Relaxed structures: Fe10O11

In Fe10O11, one Fe atom in 20 (site 3 of 5) was replaced by Co or Os. All runs used one cell of 42 atoms, in which the atoms and the lattice relaxed.

Fe10O11 (P-1), spin-polarized, not the ground state, relaxed in r2SCAN:
{"group": "P-1", "cell": {"a": 5.13, "b": 6.62, "c": 6.832, "alpha": 106.73, "beta": 96.41, "gamma": 105.4}, "sites": [["Fe", "2i", 0.0638, 0.6867, 0.9062], ["Fe", "2i", 0.157, 0.0789, 0.7254], ["Fe", "2i", 0.2282, 0.398, 0.5648], ["Fe", "2i", 0.3575, 0.763, 0.3531], ["Fe", "2i", 0.4318, 0.1644, 0.1825], ["O", "1a", 0, 0, 0], ["O", "2i", 0.0634, 0.3677, 0.8187], ["O", "2i", 0.1753, 0.7332, 0.6283], ["O", "2i", 0.2641, 0.0713, 0.4308], ["O", "2i", 0.3545, 0.4489, 0.2906], ["O", "2i", 0.4591, 0.841, 0.0955]]}

Fe10O11 (P-1), spin-polarized, not the ground state, relaxed in PBEsol:
{"group": "P-1", "cell": {"a": 5.15, "b": 6.665, "c": 6.677, "alpha": 106.99, "beta": 97.64, "gamma": 104.93}, "sites": [["Fe", "2i", 0.0503, 0.6775, 0.9107], ["Fe", "2i", 0.1535, 0.0659, 0.733], ["Fe", "2i", 0.2347, 0.4034, 0.565], ["Fe", "2i", 0.3404, 0.7618, 0.3544], ["Fe", "2i", 0.4173, 0.1538, 0.1792], ["O", "1a", 0, 0, 0], ["O", "2i", 0.0738, 0.3615, 0.8169], ["O", "2i", 0.1783, 0.7302, 0.6321], ["O", "2i", 0.2633, 0.0773, 0.4422], ["O", "2i", 0.3499, 0.4487, 0.2874], ["O", "2i", 0.4511, 0.8328, 0.0939]]}

Co substituting for Fe (site 3 of 5) in Fe10O11 (P-1), 1 in 20, spin-polarized, not the ground state, relaxed in r2SCAN:
42
Lattice="-3.4599 -6.4276 -0.1391 4.2545 -2.2576 6.3357 -2.5773 4.1946 6.3534" pbc="T T T"
O -2.628 -4.198 1.688
Fe -0.903 -1.091 1.661
Fe -0.909 -3.522 2.698
O 0.836 -0.525 2.754
Co -3.456 -5.145 3.394
O -1.712 -1.704 3.518
O -4.31 -3.149 3.85
Fe -1.142 -6.328 3.996
O 0.814 -3.155 4.037
Fe -2.759 0.137 3.967
O -1.69 -4.465 4.393
Fe 0.049 -1.12 4.603
O 0.659 -5.939 5.1
Fe -2.621 -2.863 5.098
Fe 2.575 -2.823 5.215
O -1.036 0.506 5.155
O -3.441 -0.986 5.601
Fe -0.078 -4.048 5.727
Fe -1.577 2.346 5.73
O 1.701 -0.986 5.768
O -5.972 -2.295 6.191
O -0.937 -2.179 6.285
Fe -0.045 -6.894 6.752
O -3.487 -3.487 6.854
O 1.641 -3.511 6.883
Fe -1.892 -0.42 6.884
O -0.769 -4.993 7.378
Fe -4.282 -1.611 7.378
Fe 0.771 -1.684 7.471
O -2.443 1.424 7.471
Fe -1.833 -3.343 8.006
O -0.119 -0.044 8.164
Fe 1.049 -4.614 8.5
O -2.605 -1.35 8.627
O 2.532 -1.336 8.568
Fe -0.669 1.825 8.638
O -0.064 -2.796 9.009
Fe 1.646 0.68 9.072
O -2.641 -3.942 9.86
Fe -0.861 -0.983 9.909
Fe -0.863 -3.414 10.833
O 0.891 -0.264 10.804

Co substituting for Fe (site 3 of 5) in Fe10O11 (P-1), 1 in 20, spin-polarized, not the ground state, relaxed in PBEsol:
42
Lattice="-3.4592 -6.4118 -0.0588 4.2321 -2.3175 6.234 -2.6145 4.128 6.2221" pbc="T T T"
Fe -0.923 -0.988 1.635
O -2.675 -4.173 1.719
Fe -0.928 -3.651 2.67
O 0.811 -0.492 2.758
Co -3.422 -5.076 3.436
O -1.728 -1.805 3.41
O -4.362 -3.188 3.879
O 0.804 -3.177 3.924
Fe -1.084 -6.402 4
Fe -2.709 0.034 3.994
O -1.663 -4.521 4.402
Fe 0.008 -1.261 4.549
Fe -2.658 -2.888 5.048
O 0.687 -5.989 5.054
Fe 2.516 -2.872 5.115
O -0.971 0.429 5.057
O -3.429 -0.998 5.595
Fe -0.01 -4.156 5.667
O 1.705 -1.007 5.678
Fe -1.731 2.214 5.65
O -6.059 -2.283 6.153
O -0.947 -2.298 6.18
O -3.568 -3.585 6.744
Fe -0.113 -6.852 6.76
O 1.621 -3.633 6.793
Fe -1.81 -0.424 6.788
O -0.873 -5.028 7.33
Fe 0.767 -1.776 7.302
Fe -4.335 -1.7 7.274
O -2.552 1.4 7.366
Fe -1.872 -3.329 7.846
O -0.141 -0.087 8.004
Fe 0.882 -4.645 8.406
Fe -0.773 1.785 8.423
O -2.631 -1.427 8.492
O 2.497 -1.42 8.505
Fe 1.602 0.511 8.947
O -0.102 -2.814 8.96
O -2.662 -4.075 9.651
Fe -0.913 -0.995 9.731
O 0.833 -0.42 10.659
Fe -0.917 -3.55 10.755

Os substituting for Fe (site 3 of 5) in Fe10O11 (P-1), 1 in 20, spin-polarized, not the ground state, relaxed in r2SCAN:
42
Lattice="-3.4135 -6.4092 -0.1103 4.2255 -2.2972 6.4702 -2.5605 4.1624 6.4537" pbc="T T T"
Fe -0.91 -1.149 1.714
O -2.638 -4.281 1.822
O 0.791 -0.512 2.733
Fe -0.896 -3.508 2.789
Os -3.431 -5.148 3.506
O -1.679 -1.705 3.648
O 0.823 -3.132 4.027
Fe -1.145 -6.335 4.055
O -4.208 -3.295 4.058
Fe -2.614 0.143 4.066
O -1.725 -4.441 4.497
Fe 0.088 -1.142 4.626
O 0.631 -5.882 5.189
Fe 2.498 -2.938 5.303
O -0.989 0.479 5.336
Fe -2.568 -2.688 5.356
O -3.502 -0.845 5.637
Fe 0.052 -4.061 5.8
O 1.693 -1.039 5.84
Fe -1.795 2.312 5.95
O 0.804 -8.655 6.339
O -0.834 -2.295 6.423
Fe -0.146 -6.875 6.901
O -3.452 -3.571 6.965
Fe -1.889 -0.561 6.988
O 1.645 -3.523 7.061
Fe -4.126 -1.678 7.412
O -0.703 -5.056 7.582
Fe 0.845 -1.673 7.596
O -2.425 1.342 7.621
Fe -1.768 -3.41 8.163
O -0.078 -0.106 8.335
Fe 1.094 -4.626 8.719
Fe -0.606 1.791 8.714
O -2.584 -1.417 8.787
O 2.597 -1.401 8.812
O -0.003 -2.843 9.264
Fe 1.643 0.655 9.266
Fe -0.884 -1.031 10.042
O -2.605 -3.99 10.06
O 0.891 -0.331 10.965
Fe -0.924 -3.435 11.071

Os substituting for Fe (site 3 of 5) in Fe10O11 (P-1), 1 in 20, spin-polarized, not the ground state, relaxed in PBEsol:
42
Lattice="-3.4318 -6.4522 -0.098 4.178 -2.2845 6.2857 -2.5983 4.1929 6.3321" pbc="T T T"
Fe -0.879 -1.097 1.58
O -2.647 -4.313 1.744
O 0.781 -0.506 2.693
Fe -0.95 -3.578 2.762
Os -3.418 -5.175 3.419
O -1.716 -1.728 3.479
O -4.209 -3.352 3.93
Fe -1.147 -6.366 3.983
O 0.789 -3.161 3.962
Fe -2.774 0.129 3.981
O -1.773 -4.478 4.482
Fe -0.003 -1.181 4.533
O 0.623 -5.895 5.06
O -1.028 0.529 5.145
Fe 2.482 -2.847 5.181
Fe -2.633 -2.726 5.218
O -3.479 -0.86 5.581
Fe -0.081 -4.089 5.714
O 1.628 -0.982 5.714
Fe -1.816 2.337 5.851
O -0.913 -2.251 6.269
Fe -0.159 -6.879 6.676
O -3.53 -3.604 6.838
O 1.582 -3.586 6.844
Fe -1.869 -0.482 6.858
Fe -4.176 -1.695 7.269
O -0.807 -5.073 7.413
Fe 0.767 -1.733 7.45
O -2.505 1.354 7.501
Fe -1.846 -3.366 7.957
O -0.127 -0.067 8.099
Fe 0.978 -4.644 8.457
O -2.655 -1.377 8.629
O 2.557 -1.404 8.609
Fe -0.718 1.784 8.557
O -0.127 -2.869 9.015
Fe 1.562 0.669 9.06
O -2.681 -3.993 9.8
Fe -0.919 -0.971 9.802
O 0.82 -0.29 10.748
Fe -0.991 -3.373 10.828
O -1.811 -4.502 12.483
